Relaxed structures: GaAlN2

Biaxial strain was applied to GaAlN2 in the (11-20) plane. Positive strain is tensile. The atoms and the rest of the lattice relaxed, so that the only stress is the imposed one.

GaAlN2 (P3m1), -1.5% biaxial strain in the (11-20) plane, relaxed in PBE (VASP):
{"group": "Cm", "cell": {"a": 5.411, "b": 3.202, "c": 5.065, "beta": 90.0}, "sites": [["Al", "2a", 0.0006, 0, 0.4987], ["Ga", "2a", 0.1659, 0.5, 0.0008], ["N", "2a", 0.0027, 0, 0.8719], ["N", "2a", 0.1642, 0.5, 0.3886]]}

GaAlN2 (P3m1), -1.5% biaxial strain in the (11-20) plane, relaxed in r2SCAN (VASP):
{"group": "Cm", "cell": {"a": 5.367, "b": 3.177, "c": 5.019, "beta": 90.0}, "sites": [["Al", "2a", 0.0003, 0, 0.4986], ["Ga", "2a", 0.1662, 0.5, 0.0007], ["N", "2a", 0.003, 0, 0.8721], ["N", "2a", 0.1639, 0.5, 0.3886]]}

GaAlN2 (P3m1), -1.5% biaxial strain in the (11-20) plane, relaxed in LDA (SIESTA):
{"group": "Cm", "cell": {"a": 5.329, "b": 3.156, "c": 4.993, "beta": 90.0}, "sites": [["Al", "2a", 0.0007, 0, 0.4985], ["Ga", "2a", 0.1658, 0.5, 0.0009], ["N", "2a", 0.0029, 0, 0.8725], ["N", "2a", 0.164, 0.5, 0.3881]]}

GaAlN2 (P3m1), -0.75% biaxial strain in the (11-20) plane, relaxed in PBE (VASP):
{"group": "Cm", "cell": {"a": 5.452, "b": 3.186, "c": 5.104, "beta": 90.0}, "sites": [["Al", "2a", 0.0003, 0, 0.4993], ["Ga", "2a", 0.1663, 0.5, 0.0013], ["N", "2a", 0.0013, 0, 0.8713], ["N", "2a", 0.1655, 0.5, 0.3881]]}

GaAlN2 (P3m1), -0.75% biaxial strain in the (11-20) plane, relaxed in r2SCAN (VASP):
{"group": "Cm", "cell": {"a": 5.407, "b": 3.16, "c": 5.057, "beta": 90.0}, "sites": [["Al", "2a", 0.0001, 0, 0.4992], ["Ga", "2a", 0.1665, 0.5, 0.0012], ["N", "2a", 0.0014, 0, 0.8716], ["N", "2a", 0.1653, 0.5, 0.388]]}

GaAlN2 (P3m1), -0.75% biaxial strain in the (11-20) plane, relaxed in LDA (SIESTA):
{"group": "Cm", "cell": {"a": 5.369, "b": 3.139, "c": 5.031, "beta": 90.0}, "sites": [["Al", "2a", 0.0004, 0, 0.4991], ["Ga", "2a", 0.1662, 0.5, 0.0016], ["N", "2a", 0.0014, 0, 0.8718], ["N", "2a", 0.1654, 0.5, 0.3875]]}

GaAlN2 (P3m1), +0.75% biaxial strain in the (11-20) plane, relaxed in PBE (VASP):
{"group": "Cm", "cell": {"a": 5.535, "b": 3.158, "c": 5.181, "beta": 90.0}, "sites": [["Al", "2a", 0.0002, 0, 0.4997], ["Ga", "2a", 0.333, 0, 0.9978], ["N", "2a", 0.0012, 0, 0.1297], ["N", "2a", 0.3323, 0, 0.6129]]}

GaAlN2 (P3m1), +0.75% biaxial strain in the (11-20) plane, relaxed in r2SCAN (VASP):
{"group": "Cm", "cell": {"a": 5.489, "b": 3.133, "c": 5.133, "beta": 90.0}, "sites": [["Al", "2a", 0.0001, 0, 0.4997], ["Ga", "2a", 0.3331, 0, 0.9979], ["N", "2a", 0.0012, 0, 0.1294], ["N", "2a", 0.3322, 0, 0.6129]]}

GaAlN2 (P3m1), +0.75% biaxial strain in the (11-20) plane, relaxed in LDA (SIESTA):
{"group": "Cm", "cell": {"a": 5.45, "b": 3.109, "c": 5.107, "beta": 90.0}, "sites": [["Al", "2a", 0.0003, 0, 0.4998], ["Ga", "2a", 0.3329, 0, 0.9974], ["N", "2a", 0.0012, 0, 0.1292], ["N", "2a", 0.3322, 0, 0.6136]]}

GaAlN2 (P3m1), +1.5% biaxial strain in the (11-20) plane, relaxed in PBE (VASP):
{"group": "Cm", "cell": {"a": 5.576, "b": 3.146, "c": 5.22, "beta": 90.0}, "sites": [["Al", "2a", 0.0004, 0, 0.4993], ["Ga", "2a", 0.3327, 0, 0.9974], ["N", "2a", 0.0022, 0, 0.1301], ["N", "2a", 0.3313, 0, 0.6132]]}

GaAlN2 (P3m1), +1.5% biaxial strain in the (11-20) plane, relaxed in PBEsol (Quantum ESPRESSO):
{"group": "Cm", "cell": {"a": 5.531, "b": 3.119, "c": 5.174, "beta": 90.0}, "sites": [["Al", "2a", 0.0006, 0, 0.4995], ["Ga", "2a", 0.3326, 0, 0.9972], ["N", "2a", 0.0023, 0, 0.129], ["N", "2a", 0.3312, 0, 0.6143]]}

GaAlN2 (P3m1), +1.5% biaxial strain in the (11-20) plane, relaxed in r2SCAN (VASP):
{"group": "Cm", "cell": {"a": 5.53, "b": 3.12, "c": 5.172, "beta": 90.0}, "sites": [["Al", "2a", 0.0002, 0, 0.4993], ["Ga", "2a", 0.333, 0, 0.9975], ["N", "2a", 0.0024, 0, 0.1299], ["N", "2a", 0.3311, 0, 0.6134]]}

GaAlN2 (P3m1), +1.5% biaxial strain in the (11-20) plane, relaxed in LDA (SIESTA):
{"group": "Cm", "cell": {"a": 5.491, "b": 3.096, "c": 5.145, "beta": 90.0}, "sites": [["Al", "2a", 0.0006, 0, 0.4993], ["Ga", "2a", 0.3325, 0, 0.997], ["N", "2a", 0.0023, 0, 0.1296], ["N", "2a", 0.3312, 0, 0.6141]]}

GaAlN2 (P3m1), +1.5% biaxial strain in the (11-20) plane, other dimensions held, relaxed in PBE (VASP):
{"group": "Cm", "cell": {"a": 5.576, "b": 3.172, "c": 5.22, "beta": 90.0}, "sites": [["Al", "2a", 0.0002, 0, 0.4995], ["Ga", "2a", 0.333, 0, 0.9978], ["N", "2a", 0.0014, 0, 0.1298], ["N", "2a", 0.3321, 0, 0.6129]]}

GaAlN2 (P3m1), +1.5% biaxial strain in the (11-20) plane, other dimensions held, relaxed in r2SCAN (VASP):
{"group": "Cm", "cell": {"a": 5.53, "b": 3.146, "c": 5.172, "beta": 90.0}, "sites": [["Al", "2a", 0.0001, 0, 0.4996], ["Ga", "2a", 0.3331, 0, 0.9979], ["N", "2a", 0.0015, 0, 0.1295], ["N", "2a", 0.3319, 0, 0.613]]}

GaAlN2 (P3m1), +1.5% biaxial strain in the (11-20) plane, other dimensions held, relaxed in LDA (SIESTA):
{"group": "Cm", "cell": {"a": 5.491, "b": 3.123, "c": 5.145, "beta": 90.0}, "sites": [["Al", "2a", 0.0004, 0, 0.4997], ["Ga", "2a", 0.3328, 0, 0.9974], ["N", "2a", 0.0015, 0, 0.1292], ["N", "2a", 0.332, 0, 0.6137]]}
